Relaxed structures: MgTl2Cl4

In MgTl2Cl4, a fraction x of the Tl atoms was replaced by In. Every composition used one cell of 7 atoms with 2 of these sites, and the atoms and the lattice relaxed.

MgTl2Cl4 (C2/m), relaxed in r2SCAN:
{"group": "C2/m", "cell": {"a": 12.746, "b": 3.831, "c": 8.332, "beta": 113.08}, "sites": [["Cl", "4i", 0.0384, 0, 0.3153], ["Cl", "4i", 0.1423, 0.5, 0.0475], ["Mg", "2a", 0, 0, 0], ["Tl", "4i", 0.1549, 0.5, 0.6756]]}

MgTl2Cl4 (C2/m), relaxed in r2SCAN+SOC:
{"group": "C2/m", "cell": {"a": 12.748, "b": 3.822, "c": 8.33, "beta": 112.72}, "sites": [["Cl", "4i", 0.0365, 0, 0.3143], ["Cl", "4i", 0.1422, 0.5, 0.0474], ["Mg", "2a", 0, 0, 0], ["Tl", "4i", 0.1541, 0.5, 0.6767]]}

MgTlInCl4 (Cm), relaxed in PBEsol:
{"group": "Cm", "cell": {"a": 12.606, "b": 3.754, "c": 8.239, "beta": 111.7}, "sites": [["Cl", "2a", 0.0322, 0, 0.3153], ["Cl", "2a", 0.1427, 0.5, 0.0472], ["Cl", "2a", 0.3567, 0, 0.9571], ["Cl", "2a", 0.4653, 0.5, 0.6858], ["In", "2a", 0.3487, 0, 0.3184], ["Mg", "2a", 0.0006, 0, 0.9996], ["Tl", "2a", 0.1539, 0.5, 0.6766]]}

MgTlInCl4 (Cm), relaxed in r2SCAN+SOC:
{"group": "Cm", "cell": {"a": 12.756, "b": 3.785, "c": 8.33, "beta": 109.54}, "sites": [["Cl", "2a", 0.0246, 0, 0.3087], ["Cl", "2a", 0.1397, 0.5, 0.0444], ["Cl", "2a", 0.3588, 0, 0.9604], ["Cl", "2a", 0.4728, 0.5, 0.6934], ["In", "2a", 0.3474, 0, 0.3147], ["Mg", "2a", 0.0008, 0, 0.9996], ["Tl", "2a", 0.156, 0.5, 0.6788]]}

MgIn2Cl4 (C2/m), relaxed in PBEsol:
{"group": "C2/m", "cell": {"a": 12.633, "b": 3.698, "c": 8.227, "beta": 109.09}, "sites": [["Cl", "4i", 0.0263, 0, 0.3109], ["Cl", "4i", 0.1416, 0.5, 0.0394], ["In", "4i", 0.1527, 0.5, 0.6817], ["Mg", "2a", 0, 0, 0]]}
